Relaxed structures: Li2ZrO3

Films of Li2ZrO3 with (100) faces were cut to different thicknesses. Each has the bulk's composition, and bare surfaces. Indices refer to the conventional cell of the ordered crystal (Cmmm). The in-plane lattice was held at the bulk's, and all atoms relaxed.

Li2ZrO3 (Cmmm), relaxed in r2SCAN (VASP):
{"group": "Cmmm", "cell": {"a": 4.205, "b": 9.506, "c": 3.225}, "sites": [["Li", "4i", 0, 0.157, 0], ["O", "2d", 0, 0, 0.5], ["O", "4i", 0, 0.358, 0], ["Zr", "2c", 0, 0.5, 0.5]]}

The (100) surface of Li2ZrO3 (Cmmm), 4.2 Å film, relaxed in HSE06 (VASP):
12
Lattice="9.5038 0 0 0 3.2203 0 0 0 15.0996" pbc="T T F"
O 1.346 0 6.388
O 8.157 0 6.388
Li 3.312 0 6.527
Li 6.192 0 6.527
Zr 0 1.61 6.578
O 4.752 1.61 6.611
O 0 1.61 8.488
Zr 4.752 1.61 8.521
Li 1.44 0 8.573
Li 8.064 0 8.573
O 3.405 0 8.711
O 6.098 0 8.711

The (100) surface of Li2ZrO3 (Cmmm), 4.2 Å film, relaxed in PBEsol (VASP):
12
Lattice="9.4914 0 0 0 3.2111 0 0 0 15.0996" pbc="T T F"
O 1.35 0 6.394
O 8.141 0 6.394
Li 3.314 0 6.533
Li 6.178 0 6.533
Zr 0 1.606 6.579
O 4.746 1.606 6.601
O 0 1.606 8.498
Zr 4.746 1.606 8.52
Li 1.432 0 8.567
Li 8.059 0 8.567
O 3.396 0 8.706
O 6.096 0 8.706

The (100) surface of Li2ZrO3 (Cmmm), 4.2 Å film, relaxed in r2SCAN (VASP):
12
Lattice="9.5081 0 0 0 3.2257 0 0 0 15.0996" pbc="T T F"
O 1.355 0 6.391
O 8.154 0 6.391
Li 3.314 0 6.524
Li 6.194 0 6.524
Zr 0 1.613 6.575
O 4.754 1.613 6.605
O 0 1.613 8.495
Zr 4.754 1.613 8.524
Li 1.44 0 8.576
Li 8.069 0 8.576
O 3.4 0 8.708
O 6.109 0 8.708

The (100) surface of Li2ZrO3 (Cmmm), 6.3 Å film, relaxed in HSE06 (VASP):
18
Lattice="9.5038 0 0 0 3.2203 0 0 0 17.1992" pbc="T T F"
O 1.302 0 6.424
O 8.202 0 6.424
Li 3.507 0 6.504
Li 5.997 0 6.504
O 4.752 1.61 6.541
Zr 0 1.61 6.581
Li 1.62 0 8.6
O 3.389 0 8.6
O 6.114 0 8.6
Li 7.884 0 8.6
O 0 1.61 8.6
Zr 4.752 1.61 8.6
Zr 0 1.61 10.618
Li 3.507 0 10.695
Li 5.997 0 10.695
O 4.752 1.61 10.658
O 1.302 0 10.775
O 8.202 0 10.775

The (100) surface of Li2ZrO3 (Cmmm), 6.3 Å film, relaxed in PBEsol (VASP):
18
Lattice="9.4914 0 0 0 3.2111 0 0 0 17.1992" pbc="T T F"
O 1.309 0 6.419
O 8.182 0 6.419
Li 3.496 0 6.505
Li 5.995 0 6.505
O 4.746 1.606 6.537
Zr 0 1.606 6.579
Li 1.602 0 8.6
O 3.377 0 8.6
O 6.114 0 8.6
Li 7.89 0 8.6
O 0 1.606 8.6
Zr 4.746 1.606 8.6
Zr 0 1.606 10.62
Li 3.496 0 10.694
Li 5.995 0 10.694
O 4.746 1.606 10.663
O 1.309 0 10.781
O 8.182 0 10.781

The (100) surface of Li2ZrO3 (Cmmm), 6.3 Å film, relaxed in r2SCAN (VASP):
18
Lattice="9.5081 0 0 0 3.2257 0 0 0 17.1992" pbc="T T F"
O 1.313 0 6.423
O 8.195 0 6.423
Li 3.506 0 6.504
Li 6.002 0 6.504
O 4.754 1.613 6.534
Zr 0 1.613 6.573
Li 1.607 0 8.6
O 3.383 0 8.6
O 6.125 0 8.6
Li 7.901 0 8.6
O 0 1.613 8.6
Zr 4.754 1.613 8.6
Zr 0 1.613 10.626
Li 3.506 0 10.695
Li 6.002 0 10.695
O 4.754 1.613 10.665
O 1.313 0 10.776
O 8.195 0 10.776

The (100) surface of Li2ZrO3 (Cmmm), 8.4 Å film, relaxed in HSE06 (VASP):
24
Lattice="9.5038 0 0 0 3.2203 0 0 0 19.2988" pbc="T T F"
O 1.328 0 6.366
O 8.176 0 6.366
Li 3.353 0 6.465
Li 6.151 0 6.465
O 4.752 1.61 6.538
Zr 0 1.61 6.572
O 0 1.61 8.523
Zr 4.752 1.61 8.488
O 3.403 0 8.626
O 6.101 0 8.626
Li 1.509 0 8.654
Li 7.995 0 8.654
Li 3.243 0 10.645
Li 6.261 0 10.645
O 1.349 0 10.673
O 8.155 0 10.673
Zr 0 1.61 10.811
O 4.752 1.61 10.776
Zr 4.752 1.61 12.727
Li 1.399 0 12.834
Li 8.105 0 12.834
O 0 1.61 12.76
O 3.424 0 12.933
O 6.08 0 12.933

The (100) surface of Li2ZrO3 (Cmmm), 8.4 Å film, relaxed in PBEsol (VASP):
24
Lattice="9.4914 0 0 0 3.2111 0 0 0 19.2988" pbc="T T F"
O 1.333 0 6.366
O 8.158 0 6.366
Li 3.351 0 6.463
Li 6.14 0 6.463
O 4.746 1.606 6.526
Zr 0 1.606 6.571
O 0 1.606 8.527
Zr 4.746 1.606 8.484
Li 1.495 0 8.647
O 3.393 0 8.623
O 6.099 0 8.623
Li 7.996 0 8.647
O 1.353 0 10.676
Li 3.251 0 10.652
Li 6.241 0 10.652
O 8.138 0 10.676
Zr 0 1.606 10.815
O 4.746 1.606 10.772
Zr 4.746 1.606 12.728
Li 1.395 0 12.836
Li 8.097 0 12.836
O 0 1.606 12.773
O 3.413 0 12.933
O 6.079 0 12.933

The (100) surface of Li2ZrO3 (Cmmm), 8.4 Å film, relaxed in r2SCAN (VASP):
24
Lattice="9.5081 0 0 0 3.2257 0 0 0 19.2988" pbc="T T F"
O 1.338 0 6.359
O 8.17 0 6.359
Li 3.365 0 6.45
Li 6.143 0 6.45
O 4.754 1.613 6.524
Zr 0 1.613 6.561
O 0 1.613 8.521
Zr 4.754 1.613 8.485
O 3.398 0 8.623
O 6.11 0 8.623
Li 1.504 0 8.651
Li 8.004 0 8.651
Li 3.25 0 10.647
Li 6.258 0 10.647
O 1.356 0 10.676
O 8.152 0 10.676
Zr 0 1.613 10.814
O 4.754 1.613 10.778
Zr 4.754 1.613 12.738
Li 1.389 0 12.849
Li 8.119 0 12.849
O 0 1.613 12.775
O 3.416 0 12.939
O 6.092 0 12.939
